Relaxed structures: CaPd2As2

Films of CaPd2As2 with (100) faces were cut to different thicknesses. Each has the bulk's composition, and bare surfaces. Indices refer to the conventional cell of the ordered crystal (I4/mmm). The in-plane lattice was held at the bulk's, and all atoms relaxed.

The (100) surface of CaPd2As2 (I4/mmm), 4.3 Å film, relaxed in PBEsol (Quantum ESPRESSO):
10
Lattice="10.1347 0 0 0 4.2878 0 0 0 15.1418" pbc="T T F"
As 1.336 2.144 6.28
As 8.799 2.144 6.28
Pd 2.39 0 6.744
Pd 7.745 0 6.744
Ca 5.067 2.144 6.873
Ca 0 0 8.269
Pd 2.677 2.144 8.398
Pd 7.457 2.144 8.398
As 3.731 0 8.862
As 6.403 0 8.862

The (100) surface of CaPd2As2 (I4/mmm), 6.4 Å film, relaxed in PBEsol (Quantum ESPRESSO):
15
Lattice="10.1347 0 0 0 4.2878 0 0 0 17.2836" pbc="T T F"
As 1.224 2.144 6.281
As 8.911 2.144 6.281
Pd 2.284 0 6.72
Pd 7.851 0 6.72
Ca 5.067 2.144 6.796
Ca 0 0 8.642
As 3.777 0 8.642
As 6.358 0 8.642
Pd 2.436 2.144 8.642
Pd 7.699 2.144 8.642
Ca 5.067 2.144 10.488
Pd 2.284 0 10.564
Pd 7.851 0 10.564
As 1.224 2.144 11.003
As 8.911 2.144 11.003

The (100) surface of CaPd2As2 (I4/mmm), 8.6 Å film, relaxed in PBEsol (Quantum ESPRESSO):
20
Lattice="10.1347 0 0 0 4.2878 0 0 0 19.4254" pbc="T T F"
As 1.245 2.144 6.246
As 8.89 2.144 6.246
Pd 2.288 0 6.713
Pd 7.846 0 6.713
Ca 5.067 2.144 6.839
Pd 2.498 2.144 8.491
Pd 7.637 2.144 8.491
Ca 0 0 8.628
As 3.786 0 8.684
As 6.349 0 8.684
As 1.281 2.144 10.741
As 8.854 2.144 10.741
Ca 5.067 2.144 10.797
Pd 2.569 0 10.934
Pd 7.565 0 10.934
Ca 0 0 12.587
Pd 2.779 2.144 12.712
Pd 7.356 2.144 12.712
As 3.823 0 13.179
As 6.312 0 13.179
